Relaxed structures: CrHf2CN2

Films of CrHf2CN2 with (11-20) faces were cut to different thicknesses. Each has the bulk's composition, and bare surfaces. The in-plane lattice was held at the bulk's, and all atoms relaxed.

The (11-20) surface of CrHf2CN2 (P3m1), 4.8 Å film, spin-polarized, relaxed in PBEsol:
18
Lattice="7.3487 0 0 0 5.496 0 0 0 16.1731" pbc="T T F"
Hf 4.902 1.013 6.532
C 6.435 4.296 6.458
Hf 2.277 4.68 6.542
N 1.107 0.913 6.591
N 3.698 2.727 6.574
Cr 7.337 2.793 6.893
N 3.653 0.028 8.087
Cr 7.344 0.016 8.087
C 6.162 1.768 8.087
Hf 2.356 1.877 8.087
N 1.206 3.747 8.087
Hf 4.927 3.688 8.087
Cr 7.337 2.793 9.28
N 1.107 0.913 9.582
Hf 4.902 1.013 9.642
N 3.698 2.727 9.599
Hf 2.277 4.68 9.631
C 6.435 4.296 9.716

The (11-20) surface of CrHf2CN2 (P3m1), 7.9 Å film, spin-polarized, relaxed in PBEsol:
30
Lattice="7.3487 0 0 0 5.496 0 0 0 19.3463" pbc="T T F"
C 6.301 4.515 6.538
Hf 2.309 4.602 6.538
N 1.214 0.829 6.6
Hf 4.993 0.942 6.586
N 3.656 2.714 6.614
Cr 7.301 3.002 6.956
N 3.646 0.008 8.028
Hf 2.323 1.829 8.006
Cr 7.288 5.423 8.02
C 6.269 1.776 8.076
Hf 4.942 3.637 8.071
N 1.175 3.714 8.132
N 1.182 0.941 9.673
Hf 5.013 0.879 9.673
N 3.643 2.74 9.673
Cr 7.286 2.721 9.673
Hf 2.348 4.622 9.673
C 6.296 4.556 9.673
N 1.175 3.714 11.215
N 3.646 0.008 11.318
Hf 2.323 1.829 11.34
C 6.269 1.776 11.27
Hf 4.942 3.637 11.276
Cr 7.288 5.423 11.326
Cr 7.301 3.002 12.39
N 1.214 0.829 12.746
N 3.656 2.714 12.732
Hf 4.993 0.942 12.76
C 6.301 4.515 12.808
Hf 2.309 4.602 12.808

The (11-20) surface of CrHf2CN2 (P3m1), 9.5 Å film, spin-polarized, relaxed in PBEsol:
36
Lattice="7.3487 0 0 0 5.496 0 0 0 20.9328" pbc="T T F"
C 6.305 4.512 6.539
Hf 2.277 4.585 6.535
N 1.201 0.828 6.601
Hf 5 0.949 6.594
N 3.654 2.715 6.619
Cr 7.298 3.011 6.948
N 3.648 0.008 8.033
Hf 2.326 1.814 7.989
C 6.262 1.786 8.082
N 1.178 3.706 8.137
Hf 4.938 3.651 8.069
Cr 7.294 5.424 8.053
Cr 7.295 2.74 9.614
N 1.172 0.925 9.688
Hf 5.037 0.895 9.69
N 3.64 2.747 9.702
Hf 2.323 4.602 9.693
C 6.311 4.566 9.691
C 6.311 1.818 11.242
Hf 2.323 1.854 11.24
Hf 5.037 3.643 11.243
N 1.172 3.673 11.244
N 3.64 5.495 11.231
Cr 7.295 5.488 11.319
N 1.178 0.958 12.795
Hf 4.938 0.903 12.864
Cr 7.294 2.676 12.879
N 3.648 2.756 12.9
C 6.262 4.534 12.851
Hf 2.326 4.562 12.944
Cr 7.298 0.263 13.985
N 1.201 3.576 14.332
Hf 5 3.697 14.339
N 3.654 5.463 14.314
Hf 2.277 1.837 14.398
C 6.305 1.764 14.394
